Relaxed structures: ScFeAl

One point defect at a time was put into ScFeAl: Fe vacancy (site 1 of 3); Fe vacancy (site 2 of 3). The perfect cell has 36 atoms. Its lattice was held, and the atoms relaxed.

ScFeAl (Amm2), spin-polarized, relaxed in r2SCAN:
{"group": "Amm2", "cell": {"a": 8.431, "b": 5.201, "c": 8.867}, "sites": [["Al", "4c", 0.239, 0, 0.3232], ["Al", "4e", 0.5, 0.2463, 0.9178], ["Fe", "2a", 0, 0, 0.5024], ["Fe", "2b", 0.5, 0, 0.1626], ["Fe", "4d", 0, 0.2339, 0.7448], ["Sc", "4c", 0.1761, 0, 0], ["Sc", "4c", 0.3032, 0, 0.6631]]}

ScFeAl (Amm2), spin-polarized, relaxed in PBEsol:
{"group": "Amm2", "cell": {"a": 8.242, "b": 5.132, "c": 8.712}, "sites": [["Al", "4c", 0.2345, 0, 0.3222], ["Al", "4e", 0.5, 0.2459, 0.9203], ["Fe", "2a", 0, 0, 0.5033], ["Fe", "2b", 0.5, 0, 0.1655], ["Fe", "4d", 0, 0.2291, 0.7406], ["Sc", "4c", 0.1731, 0, 0.9999], ["Sc", "4c", 0.3009, 0, 0.664]]}

A neutral Fe vacancy (site 1 of 3) in ScFeAl (Amm2), 36-atom cell, spin-polarized, relaxed in r2SCAN:
{"group": "Amm2", "cell": {"a": 8.431, "b": 15.602, "c": 8.867}, "sites": [["Al", "4c", 0.2438, 0, 0.3178], ["Al", "4e", 0.5, 0.0823, 0.9175], ["Al", "4e", 0.5, 0.0847, 0.4162], ["Al", "4e", 0.5, 0.2488, 0.4189], ["Al", "8f", 0.2404, 0.1667, 0.8229], ["Fe", "2b", 0.5, 0, 0.1595], ["Fe", "4d", 0, 0.0791, 0.7516], ["Fe", "4d", 0, 0.0896, 0.2458], ["Fe", "4d", 0, 0.1673, 0.0023], ["Fe", "4d", 0, 0.2452, 0.2459], ["Fe", "4e", 0.5, 0.1655, 0.6625], ["Sc", "4c", 0.1764, 0, 0.9961], ["Sc", "4c", 0.3106, 0, 0.6628], ["Sc", "8f", 0.1783, 0.1684, 0.5007], ["Sc", "8f", 0.3041, 0.1659, 0.1641]]}

A neutral Fe vacancy (site 1 of 3) in ScFeAl (Amm2), 36-atom cell, spin-polarized, relaxed in PBEsol:
{"group": "Amm2", "cell": {"a": 8.242, "b": 15.396, "c": 8.712}, "sites": [["Al", "4c", 0.2319, 0, 0.3208], ["Al", "4e", 0.5, 0.0819, 0.9179], ["Al", "4e", 0.5, 0.084, 0.4191], ["Al", "4e", 0.5, 0.2486, 0.4211], ["Al", "8f", 0.2349, 0.1664, 0.8206], ["Fe", "2b", 0.5, 0, 0.1616], ["Fe", "4d", 0, 0.0727, 0.7544], ["Fe", "4d", 0, 0.093, 0.2368], ["Fe", "4d", 0, 0.1659, 0.0017], ["Fe", "4d", 0, 0.2427, 0.2415], ["Fe", "4e", 0.5, 0.1667, 0.6652], ["Sc", "4c", 0.1749, 0, 0.9988], ["Sc", "4c", 0.299, 0, 0.6621], ["Sc", "8f", 0.1741, 0.1705, 0.5004], ["Sc", "8f", 0.303, 0.1651, 0.1653]]}

A neutral Fe vacancy (site 2 of 3) in ScFeAl (Amm2), 36-atom cell, spin-polarized, relaxed in r2SCAN:
{"group": "Amm2", "cell": {"a": 8.431, "b": 15.602, "c": 8.867}, "sites": [["Al", "4c", 0.2361, 0, 0.3297], ["Al", "4e", 0.5, 0.0819, 0.9157], ["Al", "4e", 0.5, 0.0848, 0.4212], ["Al", "4e", 0.5, 0.2488, 0.4172], ["Al", "8f", 0.2396, 0.1654, 0.8241], ["Fe", "2a", 0, 0, 0.5064], ["Fe", "4d", 0, 0.0782, 0.7444], ["Fe", "4d", 0, 0.0882, 0.2406], ["Fe", "4d", 0, 0.1679, 0.002], ["Fe", "4d", 0, 0.2452, 0.2441], ["Fe", "4e", 0.5, 0.169, 0.6623], ["Sc", "4c", 0.1725, 0, 0.9956], ["Sc", "4c", 0.3058, 0, 0.6642], ["Sc", "8f", 0.1769, 0.1646, 0.4987], ["Sc", "8f", 0.2996, 0.1712, 0.1629]]}

A neutral Fe vacancy (site 2 of 3) in ScFeAl (Amm2), 36-atom cell, spin-polarized, relaxed in PBEsol:
{"group": "Amm2", "cell": {"a": 8.242, "b": 15.396, "c": 8.712}, "sites": [["Al", "4c", 0.2305, 0, 0.3298], ["Al", "4e", 0.5, 0.0819, 0.9167], ["Al", "4e", 0.5, 0.0853, 0.4276], ["Al", "4e", 0.5, 0.2486, 0.4195], ["Al", "8f", 0.2364, 0.1653, 0.8219], ["Fe", "2a", 0, 0, 0.51], ["Fe", "4d", 0, 0.0771, 0.7408], ["Fe", "4d", 0, 0.0896, 0.2365], ["Fe", "4d", 0, 0.1682, 0.0015], ["Fe", "4d", 0, 0.2443, 0.2399], ["Fe", "4e", 0.5, 0.1711, 0.6659], ["Sc", "4c", 0.1697, 0, 0.9952], ["Sc", "4c", 0.3041, 0, 0.6652], ["Sc", "8f", 0.1739, 0.165, 0.4988], ["Sc", "8f", 0.2974, 0.1715, 0.1633]]}
